Monoclinic AsFBr2 from first principles

AsFBr2 was modelled from AsFCl2 (P1) by replacing Cl by Br.

VASP relaxed the cell in rev-vdW-DF2, with PBE PAW potentials (F, As, Br), a 520 eV cutoff, Gaussian smearing of 0.02 eV. A copy was also relaxed with the hybrid HSE06+D3(BJ) (VASP) and r2SCAN+D3(BJ) (VASP).

Computing times, on virtual CPUs of a shared AMD EPYC server
Method | k-points | One run
rev-vdW-DF2 (VASP) | 7×7×7 | 2.4 min on 1 CPU
r2SCAN+D3(BJ) (VASP) | 7×7×7 | 3.1 min on 2 CPUs
mTASK (VASP) | 7×7×7 | 21 min on 1 CPU
DD-RSH-CAM (VASP) | 4×4×4 | 2.7 min on 8 CPUs
HSE06+D3(BJ) (VASP) | 4×4×4 | 2.7 min on 8 CPUs
One run is the wall time to compute the 4-atom cell from scratch, at fixed geometry with those k-points, plus any analysis of its bands, orbitals and charges, which differs between methods. One run of DD-RSH-CAM (VASP) leaves out the run for its permittivity. Semilocal runs correct the energies, forces and stresses of HSE06+D3(BJ) (VASP) for a coarse k-mesh, and a single run's time leaves them out.

The formation energy's elemental references include the Br2 molecule. HSE06+D3(BJ) (VASP): In tests on layered crystals, this functional made a layer's own lattice about 1% too small, and put the layers about 3% too close. The HSE06+D3(BJ) k-mesh is coarse, which can put its gap about 0.05 eV off.

The crystal is monoclinic (Cm). Its primitive cell in extended XYZ format, in Å:
4
Lattice="4.4057 -0.5092 0.2607 0.3576 3.9839 0.6466 1.9183 0.8037 6.4623" pbc="T T T"
F 4.733 0.961 6.269
Br 4.672 1.945 2.124
Br 2.469 3.83 4.643
As 2.101 1.107 6.088

As has 2 Br at 2.44 and 1 F at 1.81 Å.

Property | rev-vdW-DF2 | HSE06+D3(BJ) | r2SCAN+D3(BJ)
Band gap (eV) | 2.94 | 4.26 | 3.63
Formation energy (eV/atom) | −1.151 | −1.125 | −1.181
Volume per atom (Å³) | 27.44 | 28.08 | 28.65
Bulk modulus (GPa) | 9 | n/a | 8
Harmonic-mean hole mass (m_e) | 0.87 | 2.04 | 2.38

In rev-vdW-DF2 the gap is indirect; the valence edge is mainly Br p; the conduction edge is mainly As p and Br p. Local-orbital LDA in the program SIESTA has no result, as it relaxes the parent to another structure. The machine-learned potential SevenNet-0+D3(BJ) has no result, as it relaxes the parent to another structure.

At 0 K, rev-vdW-DF2 finds no imaginary vibration at the zone centre.